Tetragonal KGeI2Br from first principles

This crystal was modelled from CsPbI2Br (Amm2; itself made from CsPbI3 by substitution) by replacing Cs by K, then relaxing it anew from a structure of space group P4/mmm, then replacing Pb by Cd, then replacing Cd by Ge.

How was it computed?
The geometry is from PBEsol (GPAW, 550 eV cutoff) under symmetry constraints. Values from the machine-learned potential SevenNet-0 follow a separate relaxation.

Computing times, on virtual CPUs of a shared server
Method | k-points | One run
PBEsol (GPAW) | 7×7×8 | 85 s on 2 CPUs
SevenNet-0 | n/a | under 1 s on 1 CPU
One run is the wall time to compute the 5-atom cell from scratch, at fixed geometry with those k-points, plus any analysis of its bands, orbitals and charges, which differs between methods.

A machine-learned potential finds that this structure, once disturbed, distorts and gains at least 50 meV per atom. Spin-orbit coupling is left out of the properties listed below, though the crystal holds I. The formation energy's elemental references include the Br2 molecule and the I2 molecule.

Where are the atoms?
The crystal is tetragonal (P4/mmm). Its primitive cell in POSCAR format:
KGeI2Br
1.0
5.817 0 0
0 5.817 0
0 0 5.3961
Br I K Ge
1 2 1 1
Direct
0 0 0.5
0 0.5 0
0.5 0 0
0.5 0.5 0.5
0 0 0

Ge has 2 Br at 2.70 and 4 I at 2.91 Å.

What does the calculation predict?
Band gap (eV): PBEsol gives 0.09
Formation energy (eV/atom): PBEsol gives −1.022, SevenNet-0 gives −0.990
Volume per atom (Å³): PBEsol gives 36.52, SevenNet-0 gives 38.73
Bulk modulus (GPa): SevenNet-0 gives 19
Shear modulus (GPa): SevenNet-0 gives 10
Debye temperature from elasticity (K): SevenNet-0 gives 156
Highest TO phonon at Γ (cm⁻¹): PBEsol gives 77, SevenNet-0 gives 64

The PBEsol gap is so narrow that the bands may be crossed or inverted.

What is known of its stability?
At 0 K, PBEsol finds it unstable, with imaginary vibration at the zone centre (down to 68i cm⁻¹).